Relaxed structures from a DFT study of Te on Ge's site in Ge (Fd-3m)

They can include metastable forms and reference structures, such as a clean host or a free molecule. Learned potentials proposed many of the starting structures, and made any amorphous part.

A periodic cell (Ge53Te, charge -1, net moment 1 μB), relaxed in HSE06:
54
Lattice="8.5147 -8.5147 0 8.5147 0 8.5147 0 -8.5147 8.5147" pbc="T T T"
Ge 4.962 -3.571 2.066
Ge 2.211 -0.791 2.165
Ge 7 -5.586 2.838
Ge 6.396 -7.838 3.547
Ge 9.241 -10.693 3.56
Ge 3.586 -4.989 3.551
Ge 7.831 -9.246 4.936
Ge 10.67 -6.437 4.911
Ge 7.881 -3.566 4.939
Ge 5.019 -0.748 4.941
Ge 4.942 -6.444 4.999
Ge 2.159 -3.579 4.963
Ge 6.402 -4.966 6.349
Ge 9.211 -13.492 6.376
Ge 6.381 -10.633 6.355
Ge 12.081 -10.642 6.379
Ge 3.51 -7.83 6.419
Ge 9.239 -7.818 6.371
Ge 13.458 -6.408 7.721
Ge 7.794 -12.052 7.762
Ge 4.958 -9.239 7.795
Ge 10.65 -9.234 7.795
Ge 2.146 -6.355 7.807
Ge 7.808 -6.389 7.771
Ge 10.631 -3.562 7.76
Ge 5.014 -3.534 7.776
Ge 7.886 -0.635 7.825
Ge 6.347 -13.491 9.106
Ge 12.097 -13.441 9.217
Ge 3.528 -10.67 9.192
Ge 9.216 -10.651 9.215
Ge 14.935 -10.606 9.203
Ge 6.397 -7.816 9.203
Ge 12.069 -7.799 9.213
Ge 9.233 -4.982 9.207
Te 9.136 -15.999 9.7
Ge 10.645 -12.063 10.631
Ge 7.791 -9.242 10.636
Ge 13.493 -9.223 10.622
Ge 4.978 -6.39 10.61
Ge 10.652 -6.384 10.637
Ge 7.812 -3.55 10.607
Ge 9.275 -13.553 12.009
Ge 14.907 -13.481 12.045
Ge 6.404 -10.713 12.05
Ge 12.125 -16.354 12.062
Ge 12.053 -10.626 12.054
Ge 9.228 -7.819 12.053
Ge 13.475 -12.062 13.448
Ge 10.622 -9.243 13.487
Ge 7.8 -6.4 13.458
Ge 14.915 -16.347 14.891
Ge 12.04 -13.497 14.852
Ge 9.192 -10.647 14.928

A periodic cell (Ge53Te, charge -2), relaxed in HSE06:
54
Lattice="8.5147 -8.5147 0 8.5147 0 8.5147 0 -8.5147 8.5147" pbc="T T T"
Ge 4.949 -3.609 2.075
Ge 2.225 -0.796 2.134
Ge 6.978 -5.568 2.815
Ge 9.252 -10.69 3.544
Ge 6.36 -7.814 3.552
Ge 3.561 -5.006 3.571
Ge 7.826 -9.235 4.913
Ge 10.669 -6.444 4.881
Ge 7.9 -3.574 4.918
Ge 5.027 -0.74 4.928
Ge 4.9 -6.462 5.042
Ge 2.136 -3.587 4.982
Ge 6.378 -10.631 6.337
Ge 6.399 -4.96 6.337
Ge 9.195 -13.518 6.391
Ge 12.091 -10.643 6.368
Ge 9.239 -7.815 6.359
Ge 3.459 -7.855 6.458
Ge 13.45 -6.445 7.672
Ge 10.612 -3.577 7.723
Ge 7.773 -12.062 7.761
Ge 4.946 -9.261 7.801
Ge 10.647 -9.24 7.783
Ge 7.802 -6.391 7.761
Ge 5.049 -3.504 7.78
Ge 2.117 -6.362 7.866
Ge 8.064 -0.485 7.902
Ge 6.309 -13.522 9.08
Ge 15.015 -10.539 9.134
Ge 12.122 -13.417 9.188
Ge 3.516 -10.72 9.182
Ge 9.21 -10.656 9.207
Ge 6.391 -7.822 9.195
Ge 12.067 -7.803 9.206
Ge 9.233 -4.989 9.203
Te 9.276 -15.794 9.987
Ge 10.662 -12.054 10.618
Ge 7.781 -9.252 10.635
Ge 13.516 -9.234 10.591
Ge 4.974 -6.386 10.6
Ge 10.639 -6.401 10.641
Ge 7.809 -3.533 10.584
Ge 12.126 -16.374 12.042
Ge 9.283 -13.559 11.974
Ge 14.916 -13.478 12.027
Ge 6.393 -10.731 12.046
Ge 12.054 -10.605 12.046
Ge 9.217 -7.834 12.067
Ge 13.47 -12.065 13.43
Ge 10.589 -9.281 13.512
Ge 7.772 -6.417 13.466
Ge 12.033 -13.512 14.831
Ge 14.942 -16.416 14.916
Ge 9.114 -10.657 14.957

A periodic cell (Ge53Te, charge -4), relaxed in HSE06:
54
Lattice="8.5147 -8.5147 0 8.5147 0 8.5147 0 -8.5147 8.5147" pbc="T T T"
Ge 2.224 -0.804 2.015
Te 8.935 -7.488 2.095
Ge 5.042 -3.628 2.123
Ge 6.954 -5.519 2.784
Ge 9.318 -10.677 3.508
Ge 6.309 -7.767 3.582
Ge 3.567 -4.991 3.582
Ge 7.845 -9.206 4.837
Ge 10.623 -6.438 4.824
Ge 2.117 -3.596 4.98
Ge 5.028 -0.695 4.98
Ge 4.862 -6.461 5.079
Ge 7.877 -3.446 5.073
Ge 6.433 -10.623 6.28
Ge 9.23 -7.811 6.34
Ge 9.283 -13.594 6.404
Ge 12.106 -10.679 6.375
Ge 6.359 -4.943 6.375
Ge 3.439 -7.826 6.491
Ge 7.838 -12.065 7.662
Ge 4.971 -9.274 7.729
Ge 13.491 -6.405 7.661
Ge 10.68 -3.556 7.721
Ge 10.66 -9.233 7.754
Ge 7.803 -6.387 7.76
Ge 4.982 -3.558 7.881
Ge 1.712 -6.808 7.981
Ge 8.235 -0.276 7.988
Ge 11.914 -13.647 9.046
Ge 6.391 -13.473 9.043
Ge 15.077 -10.484 9.045
Ge 3.626 -10.74 9.2
Ge 9.218 -10.666 9.175
Ge 6.379 -7.835 9.178
Ge 12.093 -7.789 9.177
Ge 9.25 -4.963 9.18
Ge 10.65 -12.129 10.549
Ge 7.803 -9.244 10.616
Ge 13.555 -9.221 10.553
Ge 4.913 -6.407 10.556
Ge 10.662 -6.385 10.618
Ge 7.827 -3.492 10.556
Ge 14.902 -13.482 11.936
Ge 12.103 -16.419 12.021
Ge 12.072 -10.647 11.958
Ge 9.201 -13.4 12.099
Ge 6.41 -10.668 12.092
Ge 9.242 -7.824 12.053
Ge 13.491 -12.073 13.39
Ge 7.785 -6.363 13.414
Ge 10.679 -9.274 13.453
Ge 12.035 -13.529 14.79
Ge 15.017 -16.372 14.923
Ge 9.214 -10.532 15.015

A periodic cell (Ge53Te, charge -3, net moment 1 μB), relaxed in HSE06:
54
Lattice="8.5147 -8.5147 0 8.5147 0 8.5147 0 -8.5147 8.5147" pbc="T T T"
Te 8.99 -7.41 1.895
Ge 4.989 -3.6 2.1
Ge 2.216 -0.786 2.062
Ge 6.941 -5.499 2.829
Ge 9.299 -10.681 3.529
Ge 6.352 -7.785 3.555
Ge 3.562 -4.989 3.58
Ge 7.856 -9.212 4.873
Ge 10.656 -6.428 4.868
Ge 2.116 -3.599 4.996
Ge 7.883 -3.482 5.016
Ge 5.019 -0.706 4.966
Ge 4.884 -6.456 5.056
Ge 6.415 -10.621 6.297
Ge 9.238 -13.569 6.423
Ge 12.097 -10.667 6.376
Ge 9.241 -7.804 6.357
Ge 6.38 -4.949 6.359
Ge 3.46 -7.837 6.478
Ge 7.807 -12.056 7.713
Ge 13.479 -6.416 7.677
Ge 10.66 -3.561 7.727
Ge 4.973 -9.266 7.756
Ge 10.658 -9.235 7.773
Ge 7.806 -6.382 7.766
Ge 5.004 -3.546 7.837
Ge 8.153 -0.373 7.95
Ge 1.837 -6.677 7.965
Ge 11.988 -13.57 9.087
Ge 6.353 -13.485 9.073
Ge 15.047 -10.517 9.072
Ge 3.579 -10.715 9.191
Ge 9.216 -10.659 9.196
Ge 6.388 -7.827 9.189
Ge 12.085 -7.791 9.193
Ge 9.248 -4.967 9.192
Ge 10.662 -12.102 10.571
Ge 7.799 -9.241 10.629
Ge 13.548 -9.224 10.562
Ge 4.938 -6.397 10.572
Ge 10.655 -6.386 10.63
Ge 7.827 -3.501 10.568
Ge 12.11 -16.391 12.035
Ge 14.914 -13.48 11.966
Ge 12.073 -10.63 11.988
Ge 9.242 -13.451 12.07
Ge 6.396 -10.681 12.073
Ge 9.236 -7.823 12.063
Ge 13.493 -12.067 13.399
Ge 7.782 -6.379 13.437
Ge 10.655 -9.272 13.472
Ge 12.051 -13.508 14.815
Ge 14.985 -16.381 14.922
Ge 9.19 -10.577 14.99

A periodic cell (Ge53Te, charge +1, net moment 1 μB), relaxed in DD-RSH-CAM:
54
Lattice="8.5147 -8.5147 0 8.5147 0 8.5147 0 -8.5147 8.5147" pbc="T T T"
Ge 4.969 -3.544 2.13
Ge 7.636 -6.199 2.23
Ge 2.313 -0.878 2.229
Ge 3.55 -4.966 3.549
Ge 9.211 -10.665 3.566
Ge 6.366 -7.819 3.564
Ge 7.815 -9.215 4.958
Ge 4.968 -6.377 4.961
Ge 10.634 -6.393 4.963
Ge 2.138 -3.548 4.961
Ge 7.797 -3.546 4.961
Ge 4.967 -0.716 4.961
Ge 9.191 -13.457 6.368
Ge 6.391 -10.638 6.377
Ge 12.059 -10.638 6.392
Ge 3.572 -7.837 6.368
Ge 9.224 -7.806 6.394
Ge 6.39 -4.969 6.391
Ge 2.237 -6.278 7.691
Ge 7.681 -0.836 7.661
Ge 7.804 -12.04 7.8
Ge 4.99 -9.224 7.799
Ge 10.643 -9.222 7.797
Ge 7.807 -6.385 7.796
Ge 13.463 -6.385 7.803
Ge 10.645 -3.566 7.802
Ge 4.965 -3.549 7.79
Te 9.206 -16.339 9.248
Ge 6.339 -13.43 9.195
Ge 3.599 -10.688 9.194
Ge 9.224 -10.631 9.224
Ge 6.399 -7.804 9.223
Ge 12.051 -7.803 9.225
Ge 9.227 -4.978 9.224
Ge 12.081 -13.462 9.274
Ge 14.879 -10.665 9.268
Ge 10.636 -12.039 10.64
Ge 7.803 -9.226 10.634
Ge 13.463 -9.214 10.637
Ge 4.991 -6.392 10.64
Ge 10.65 -6.379 10.636
Ge 7.817 -3.566 10.637
Ge 9.226 -7.803 12.043
Ge 12.091 -16.299 12.084
Ge 9.243 -13.451 12.085
Ge 14.901 -13.476 12.075
Ge 6.389 -10.638 12.062
Ge 12.068 -10.644 12.075
Ge 13.482 -12.062 13.482
Ge 10.638 -9.214 13.454
Ge 7.815 -6.392 13.454
Ge 14.875 -16.286 14.875
Ge 12.06 -13.484 14.895
Ge 9.259 -10.669 14.873

A periodic cell (Ge53Te), relaxed in DD-RSH-CAM:
54
Lattice="8.5147 -8.5147 0 8.5147 0 8.5147 0 -8.5147 8.5147" pbc="T T T"
Ge 7.772 -6.341 2.173
Ge 4.997 -3.517 2.178
Ge 2.177 -0.736 2.176
Ge 9.215 -10.655 3.566
Ge 6.372 -7.818 3.566
Ge 3.554 -4.96 3.563
Ge 7.856 -3.571 4.948
Ge 7.814 -9.217 4.973
Ge 4.987 -6.362 4.981
Ge 10.659 -6.367 4.98
Ge 2.154 -3.527 4.983
Ge 4.946 -0.657 4.953
Ge 9.213 -13.477 6.38
Ge 6.392 -10.636 6.401
Ge 12.093 -10.625 6.41
Ge 3.552 -7.817 6.379
Ge 9.235 -7.793 6.395
Ge 6.403 -4.937 6.407
Ge 7.067 -1.449 6.978
Ge 7.821 -12.049 7.812
Ge 4.981 -9.207 7.812
Ge 10.652 -9.214 7.8
Ge 2.158 -6.358 7.784
Ge 7.814 -6.376 7.799
Ge 13.484 -6.335 7.825
Ge 4.955 -3.56 7.845
Ge 10.696 -3.545 7.827
Te 8.961 -16.579 9.011
Ge 6.388 -13.441 9.248
Ge 3.589 -10.638 9.25
Ge 9.236 -10.627 9.236
Ge 14.933 -10.614 9.25
Ge 6.403 -7.792 9.237
Ge 12.065 -7.783 9.224
Ge 9.247 -4.965 9.224
Ge 12.057 -13.489 9.267
Ge 10.649 -12.049 10.644
Ge 7.799 -9.23 10.646
Ge 13.488 -9.21 10.622
Ge 4.982 -6.379 10.646
Ge 7.822 -3.543 10.623
Ge 10.649 -6.38 10.652
Ge 12.041 -16.27 12.059
Ge 9.269 -13.508 12.054
Ge 14.917 -13.455 12.056
Ge 6.411 -10.618 12.132
Ge 12.085 -10.627 12.054
Ge 9.224 -7.804 12.062
Ge 13.497 -12.045 13.471
Ge 10.647 -9.233 13.461
Ge 7.798 -6.38 13.461
Ge 14.865 -16.238 14.903
Ge 12.091 -13.453 14.919
Ge 9.305 -10.683 14.901

A periodic cell (Ge53Te, charge -1, net moment 1 μB), relaxed in DD-RSH-CAM:
54
Lattice="8.5147 -8.5147 0 8.5147 0 8.5147 0 -8.5147 8.5147" pbc="T T T"
Ge 4.96 -3.57 2.062
Ge 2.199 -0.782 2.155
Ge 6.993 -5.577 2.841
Ge 6.405 -7.841 3.541
Ge 9.246 -10.696 3.559
Ge 3.591 -4.991 3.551
Ge 7.837 -9.248 4.935
Ge 10.674 -6.443 4.912
Ge 7.887 -3.569 4.936
Ge 5.022 -0.754 4.94
Ge 4.944 -6.449 4.999
Ge 2.163 -3.582 4.964
Ge 6.403 -4.966 6.346
Ge 9.214 -13.494 6.377
Ge 6.382 -10.632 6.354
Ge 12.08 -10.641 6.38
Ge 3.508 -7.83 6.426
Ge 9.239 -7.817 6.373
Ge 13.456 -6.413 7.718
Ge 7.798 -12.051 7.76
Ge 4.96 -9.24 7.796
Ge 10.649 -9.234 7.796
Ge 2.135 -6.362 7.818
Ge 7.807 -6.388 7.77
Ge 10.632 -3.565 7.761
Ge 5.017 -3.533 7.773
Ge 7.893 -0.626 7.835
Ge 6.348 -13.493 9.1
Ge 12.095 -13.44 9.214
Ge 3.523 -10.667 9.192
Ge 9.215 -10.649 9.217
Ge 14.938 -10.604 9.202
Ge 6.397 -7.814 9.202
Ge 12.068 -7.798 9.215
Ge 9.232 -4.983 9.208
Te 9.095 -15.986 9.716
Ge 10.647 -12.06 10.63
Ge 7.789 -9.24 10.637
Ge 13.493 -9.224 10.621
Ge 4.977 -6.389 10.609
Ge 10.652 -6.382 10.639
Ge 7.813 -3.549 10.607
Ge 9.281 -13.561 12.001
Ge 14.907 -13.48 12.043
Ge 6.406 -10.719 12.047
Ge 12.127 -16.359 12.057
Ge 12.053 -10.623 12.057
Ge 9.229 -7.819 12.054
Ge 13.476 -12.062 13.447
Ge 10.621 -9.242 13.49
Ge 7.802 -6.397 13.457
Ge 14.92 -16.348 14.891
Ge 12.041 -13.496 14.851
Ge 9.192 -10.646 14.934

A periodic cell (Ge53Te, charge -2), relaxed in DD-RSH-CAM:
54
Lattice="8.5147 -8.5147 0 8.5147 0 8.5147 0 -8.5147 8.5147" pbc="T T T"
Ge 4.948 -3.611 2.069
Ge 2.213 -0.787 2.119
Ge 6.974 -5.563 2.818
Ge 9.255 -10.69 3.54
Ge 6.368 -7.817 3.546
Ge 3.565 -5.007 3.574
Ge 7.832 -9.236 4.911
Ge 10.672 -6.449 4.879
Ge 7.905 -3.576 4.917
Ge 5.031 -0.741 4.929
Ge 4.902 -6.47 5.042
Ge 2.136 -3.589 4.983
Ge 6.379 -10.63 6.335
Ge 6.398 -4.96 6.333
Ge 9.197 -13.524 6.394
Ge 12.092 -10.643 6.369
Ge 9.24 -7.814 6.36
Ge 3.454 -7.855 6.465
Ge 13.449 -6.452 7.668
Ge 10.609 -3.579 7.723
Ge 7.776 -12.062 7.759
Ge 4.948 -9.262 7.801
Ge 10.647 -9.241 7.783
Ge 7.801 -6.389 7.76
Ge 5.055 -3.5 7.78
Ge 2.105 -6.373 7.88
Ge 8.08 -0.468 7.916
Ge 6.313 -13.528 9.074
Ge 15.025 -10.53 9.129
Ge 12.122 -13.416 9.183
Ge 3.512 -10.719 9.179
Ge 9.208 -10.655 9.209
Ge 6.392 -7.821 9.195
Ge 12.066 -7.803 9.208
Ge 9.232 -4.99 9.204
Te 9.234 -15.788 9.997
Ge 10.665 -12.051 10.617
Ge 7.78 -9.251 10.637
Ge 13.52 -9.235 10.587
Ge 4.973 -6.385 10.597
Ge 10.639 -6.4 10.644
Ge 7.809 -3.531 10.582
Ge 12.126 -16.379 12.037
Ge 9.288 -13.563 11.97
Ge 14.915 -13.478 12.026
Ge 6.392 -10.736 12.045
Ge 12.054 -10.6 12.046
Ge 9.217 -7.834 12.069
Ge 13.469 -12.064 13.429
Ge 10.587 -9.281 13.516
Ge 7.771 -6.416 13.467
Ge 12.033 -13.513 14.83
Ge 14.952 -16.421 14.921
Ge 9.109 -10.652 14.966

A periodic cell (Ge53Te, charge -4), relaxed in DD-RSH-CAM:
54
Lattice="8.5147 -8.5147 0 8.5147 0 8.5147 0 -8.5147 8.5147" pbc="T T T"
Ge 2.219 -0.8 1.996
Te 8.927 -7.478 2.099
Ge 5.042 -3.628 2.119
Ge 6.949 -5.513 2.789
Ge 9.322 -10.674 3.502
Ge 6.307 -7.768 3.581
Ge 3.567 -4.99 3.583
Ge 7.849 -9.204 4.832
Ge 10.62 -6.442 4.817
Ge 2.115 -3.596 4.983
Ge 5.029 -0.693 4.983
Ge 4.859 -6.462 5.083
Ge 7.878 -3.442 5.077
Ge 6.437 -10.623 6.277
Ge 9.231 -7.811 6.341
Ge 9.293 -13.605 6.412
Ge 12.11 -10.682 6.378
Ge 6.358 -4.941 6.376
Ge 3.429 -7.821 6.503
Ge 7.844 -12.067 7.657
Ge 4.974 -9.272 7.726
Ge 13.492 -6.411 7.657
Ge 10.676 -3.559 7.716
Ge 10.661 -9.233 7.753
Ge 7.803 -6.386 7.759
Ge 4.984 -3.559 7.89
Ge 1.703 -6.816 8.001
Ge 8.244 -0.266 8.009
Ge 11.907 -13.654 9.034
Ge 6.395 -13.478 9.038
Ge 15.084 -10.478 9.033
Ge 3.628 -10.743 9.191
Ge 9.219 -10.666 9.176
Ge 6.378 -7.833 9.18
Ge 12.094 -7.789 9.178
Ge 9.248 -4.963 9.182
Ge 10.654 -12.133 10.543
Ge 13.56 -9.224 10.547
Ge 7.804 -9.243 10.617
Ge 4.907 -6.405 10.552
Ge 10.661 -6.385 10.619
Ge 7.824 -3.487 10.553
Ge 14.902 -13.482 11.933
Ge 12.101 -16.424 12.015
Ge 12.072 -10.646 11.954
Ge 9.202 -13.396 12.098
Ge 6.408 -10.668 12.092
Ge 9.242 -7.824 12.058
Ge 13.49 -12.073 13.39
Ge 7.784 -6.362 13.418
Ge 10.679 -9.275 13.458
Ge 12.032 -13.534 14.786
Ge 15.029 -16.382 14.931
Ge 9.207 -10.522 15.027

A periodic cell (Ge53Te, charge -3, net moment 1 μB), relaxed in DD-RSH-CAM:
54
Lattice="8.5147 -8.5147 0 8.5147 0 8.5147 0 -8.5147 8.5147" pbc="T T T"
Te 8.973 -7.4 1.9
Ge 2.208 -0.78 2.046
Ge 4.989 -3.6 2.096
Ge 6.935 -5.492 2.836
Ge 9.303 -10.68 3.524
Ge 6.353 -7.787 3.553
Ge 3.563 -4.989 3.581
Ge 7.86 -9.21 4.868
Ge 10.655 -6.432 4.863
Ge 2.115 -3.6 4.999
Ge 7.885 -3.479 5.017
Ge 5.02 -0.704 4.968
Ge 4.883 -6.459 5.058
Ge 6.418 -10.62 6.294
Ge 9.244 -13.577 6.43
Ge 12.1 -10.669 6.378
Ge 9.242 -7.804 6.358
Ge 6.379 -4.948 6.357
Ge 3.454 -7.834 6.488
Ge 7.812 -12.057 7.711
Ge 13.48 -6.422 7.674
Ge 10.657 -3.564 7.724
Ge 4.977 -9.266 7.755
Ge 10.659 -9.236 7.773
Ge 7.805 -6.382 7.766
Ge 5.007 -3.546 7.842
Ge 1.826 -6.689 7.98
Ge 8.166 -0.359 7.968
Ge 11.982 -13.577 9.076
Ge 6.358 -13.489 9.069
Ge 15.055 -10.51 9.062
Ge 3.578 -10.715 9.185
Ge 9.217 -10.659 9.198
Ge 6.388 -7.825 9.19
Ge 12.085 -7.791 9.194
Ge 9.246 -4.967 9.193
Ge 10.666 -12.105 10.566
Ge 7.799 -9.24 10.631
Ge 13.552 -9.227 10.556
Ge 4.933 -6.395 10.568
Ge 10.655 -6.386 10.631
Ge 7.825 -3.496 10.565
Ge 12.107 -16.395 12.028
Ge 14.914 -13.48 11.963
Ge 12.072 -10.628 11.985
Ge 9.244 -13.45 12.069
Ge 6.395 -10.682 12.073
Ge 9.237 -7.823 12.067
Ge 13.493 -12.066 13.397
Ge 7.781 -6.378 13.44
Ge 10.655 -9.273 13.476
Ge 12.05 -13.511 14.812
Ge 14.996 -16.389 14.93
Ge 9.185 -10.569 15.002

A periodic cell (Ge53Te, charge +2), relaxed in HSE06:
54
Lattice="8.5147 -8.5147 0 8.5147 0 8.5147 0 -8.5147 8.5147" pbc="T T T"
Ge 4.968 -3.547 2.139
Ge 7.672 -6.261 2.271
Ge 2.254 -0.835 2.268
Ge 3.543 -4.969 3.543
Ge 9.166 -10.666 3.584
Ge 6.358 -7.863 3.586
Ge 4.981 -6.363 4.947
Ge 7.786 -3.559 4.947
Ge 2.148 -3.532 4.948
Ge 4.954 -0.727 4.949
Ge 7.798 -9.231 5.005
Ge 10.648 -6.379 5.001
Ge 9.196 -13.445 6.353
Ge 6.373 -10.657 6.411
Ge 12.05 -10.629 6.398
Ge 3.586 -7.833 6.353
Ge 9.224 -7.803 6.403
Ge 6.399 -4.976 6.398
Ge 2.286 -6.231 7.664
Ge 7.65 -0.861 7.67
Ge 7.812 -12.052 7.811
Ge 4.98 -9.217 7.812
Ge 10.638 -9.218 7.804
Ge 7.81 -6.388 7.804
Ge 13.467 -6.391 7.811
Ge 10.635 -3.555 7.811
Ge 4.968 -3.544 7.774
Te 9.228 -16.312 9.201
Ge 6.355 -13.452 9.204
Ge 3.579 -10.671 9.206
Ge 9.223 -10.632 9.229
Ge 6.399 -7.805 9.229
Ge 12.05 -7.802 9.23
Ge 9.225 -4.975 9.229
Ge 12.102 -13.442 9.287
Ge 14.861 -10.679 9.292
Ge 10.638 -12.033 10.64
Ge 7.803 -9.226 10.634
Ge 13.445 -9.222 10.643
Ge 4.998 -6.39 10.64
Ge 10.644 -6.382 10.633
Ge 7.806 -3.579 10.642
Ge 9.224 -7.804 12.045
Ge 12.087 -16.265 12.099
Ge 9.276 -13.457 12.098
Ge 14.898 -13.481 12.093
Ge 6.39 -10.637 12.06
Ge 12.06 -10.646 12.094
Ge 13.48 -12.063 13.489
Ge 10.628 -9.209 13.462
Ge 7.818 -6.4 13.462
Ge 14.864 -16.29 14.871
Ge 12.071 -13.468 14.925
Ge 9.25 -10.677 14.869

A periodic cell (Ge53Te, charge +2), relaxed in DD-RSH-CAM:
54
Lattice="8.5147 -8.5147 0 8.5147 0 8.5147 0 -8.5147 8.5147" pbc="T T T"
Ge 4.968 -3.547 2.139
Ge 7.675 -6.265 2.269
Ge 2.25 -0.832 2.267
Ge 3.543 -4.969 3.543
Ge 9.165 -10.666 3.584
Ge 6.358 -7.864 3.586
Ge 4.981 -6.362 4.948
Ge 7.785 -3.559 4.948
Ge 2.149 -3.532 4.948
Ge 4.954 -0.728 4.95
Ge 7.797 -9.23 5.005
Ge 10.648 -6.379 5.002
Ge 9.195 -13.446 6.354
Ge 6.373 -10.658 6.411
Ge 12.05 -10.629 6.398
Ge 3.586 -7.835 6.353
Ge 9.224 -7.803 6.403
Ge 6.399 -4.976 6.398
Ge 2.287 -6.23 7.664
Ge 7.648 -0.862 7.671
Ge 7.812 -12.053 7.812
Ge 4.98 -9.217 7.812
Ge 10.638 -9.218 7.804
Ge 7.81 -6.388 7.804
Ge 13.467 -6.39 7.811
Ge 10.636 -3.555 7.811
Ge 4.968 -3.544 7.773
Te 9.228 -16.312 9.196
Ge 6.357 -13.454 9.205
Ge 3.577 -10.669 9.207
Ge 9.222 -10.632 9.229
Ge 6.399 -7.806 9.229
Ge 12.05 -7.801 9.229
Ge 9.226 -4.974 9.229
Ge 12.103 -13.442 9.29
Ge 14.861 -10.679 9.295
Ge 10.637 -12.032 10.64
Ge 7.803 -9.227 10.634
Ge 13.444 -9.221 10.643
Ge 4.999 -6.391 10.64
Ge 10.645 -6.381 10.633
Ge 7.806 -3.58 10.642
Ge 9.224 -7.804 12.044
Ge 12.087 -16.264 12.099
Ge 9.276 -13.458 12.098
Ge 14.898 -13.481 12.094
Ge 6.39 -10.637 12.06
Ge 12.06 -10.647 12.094
Ge 13.48 -12.063 13.489
Ge 10.627 -9.209 13.461
Ge 7.819 -6.401 13.46
Ge 14.865 -16.288 14.871
Ge 12.071 -13.467 14.925
Ge 9.251 -10.676 14.87
